Computed properties of TaNb2Ru3Ni3Cu3 (P-1)

TaNb2Ru3Ni3Cu3 was derived from NbRuNiCu (Pmmm) by replacing 33.3% of the Nb by Ta in an ordered pattern.

Method
We optimised the atoms and lattice with plane-wave r2SCAN, keeping the symmetry. For comparison we relaxed it with the hybrid HSE06 and PBEsol.

Computing times, on virtual CPUs of a shared AMD EPYC server
Method | k-points | One run
r2SCAN | 7×7×5 | 3.4 min on 2 CPUs
PBEsol | 7×7×5 | 2.2 min on 1 CPU
r2SCAN+rVV10 | 7×7×5 | 61 s on 2 CPUs
HSE06 | 7×7×5 | 92 s on 8 CPUs
HSE12s | 7×7×5 | 1.8 min on 8 CPUs
One run is the wall time to compute the 12-atom cell from scratch, at fixed geometry with those k-points, plus any analysis of its bands, orbitals and charges, which differs between methods.

The properties listed below are for a state with no moment on Ni. HSE06 tends to make a metal's bands too wide and its moments too large, so a GGA is often nearer to measurement. The density of states is a broadened average over interpolated bands, and can be 20% or more from the value at the Fermi level itself.

Structure
The crystal is triclinic (P-1). Its primitive cell in POSCAR format:
TaNb2Ru3Ni3Cu3
1.0
3.512 -3.7759 0.0009
-3.5123 0.0007 -3.9821
3.5096 3.7746 -3.9804
Ni Cu Ta Nb Ru
3 3 1 2 3
Direct
0 0.5 0
0.3322 0.1661 0.3324
0.6678 0.8339 0.6676
0.5 0.5 0
0.8334 0.1664 0.3328
0.1666 0.8336 0.6672
0 0 0
0.3327 0.6672 0.334
0.6673 0.3328 0.666
0.8317 0.6658 0.3337
0.1683 0.3342 0.6663
0.5 0 0

Properties
Property | r2SCAN | HSE06 | PBEsol
Formation energy (eV/atom) | −0.190 | −0.195 | −0.189
Volume per atom (Å³) | 13.19 | 13.14 | 13.01
Bulk modulus (GPa) | n/a | n/a | 239
Density of states within 0.4 eV of E_F (states/eV per atom) | 0.37 | 0.23 | 0.39
Shear modulus (GPa) | n/a | n/a | 107
Debye temperature from elasticity (K) | n/a | n/a | 441

It has no band gap in r2SCAN. It has none in HSE06 or HSE12s either. The machine-learned potential SevenNet-0 disagrees on the shear modulus, giving 26 GPa.

Stability
At 0 K, r2SCAN finds no imaginary vibration at the zone centre.